Computed properties of Ta5NbC2N4 (Imm2)

Ta5NbC2N4 was modelled from Ta3CN2 (Amm2; itself made from TaN by substitution) by replacing 16.7% of the Ta by Nb in an ordered pattern.

Structure relaxed by PBE in the program VASP. Relaxed separately: the machine-learned potential PET-OMat-S.

Computing times, on virtual CPUs of a shared server
Method | k-points | One run
PBE (VASP) | 7×7×7 | 4.8 min on 2 CPUs
PET-OMat-S | n/a | 1.1 s on 1 CPU
One run is the wall time to compute the 12-atom cell from scratch, at fixed geometry with those k-points, plus any analysis of its bands, orbitals and charges, which differs between methods.

The density of states is a broadened average over interpolated bands, and can be 20% or more from the value at the Fermi level itself. The formation energy's elemental references include diamond-cubic C.

The crystal is orthorhombic (Imm2). Its primitive cell in POSCAR format:
Ta5NbC2N4
1.0
0 0 -5.2205
-5.8692 0 0
2.9346 4.614 -2.6103
C N Nb Ta
2 4 1 5
Direct
0.3931 0 0
0.3927 0.5 0
0.0025 0.3045 0.609
0.0028 0.8034 0.6069
0.6115 0.6955 0.391
0.6097 0.1966 0.3931
0.9928 0 0
0.9929 0.5 0
0.666 0.5846 0.6689
0.666 0.0843 0.6689
0.3349 0.9157 0.3311
0.3349 0.4154 0.3311

Property | Method and value
Formation energy (eV/atom) | PBE gives −0.900, PET-OMat-S gives −0.896
Volume per atom (Å³) | PBE gives 11.78, PET-OMat-S gives 11.76
Bulk modulus (GPa) | PET-OMat-S gives 292
Density of states within 0.4 eV of E_F (states/eV per atom) | PBE gives 0.24

It has no band gap in PBE, and the states at the Fermi level are mainly Ta d.

At 0 K, PET-OMat-S finds no imaginary vibration in a supercell of 24 atoms. Its PBE energy of mixing from Ta3CN2 and Nb3CN2 in the Amm2 structure is −5 meV/atom.